Relaxed structures: Rh4CoAl3

In Rh4CoAl3, every Rh atom was replaced by Ir or Pt. Each began in the structure of Rh4CoAl3, and the atoms and the lattice relaxed within its symmetry.

Pt4CoAl3 (P3m1), held on the lattice of Rh4CoAl3, spin-polarized, relaxed in PBEsol (VASP):
{"group": "P3m1", "cell": {"a": 2.769, "c": 15.988}, "sites": [["Al", "1a", 0, 0, 0.3712], ["Al", "1b", "1/3", "2/3", 0.7613], ["Al", "1c", "2/3", "1/3", 0.1211], ["Co", "1a", 0, 0, 0.8712], ["Pt", "1b", "1/3", "2/3", 0.2461], ["Pt", "1b", "1/3", "2/3", 0.4915], ["Pt", "1b", "1/3", "2/3", 0.9989], ["Pt", "1c", "2/3", "1/3", 0.6385]]}
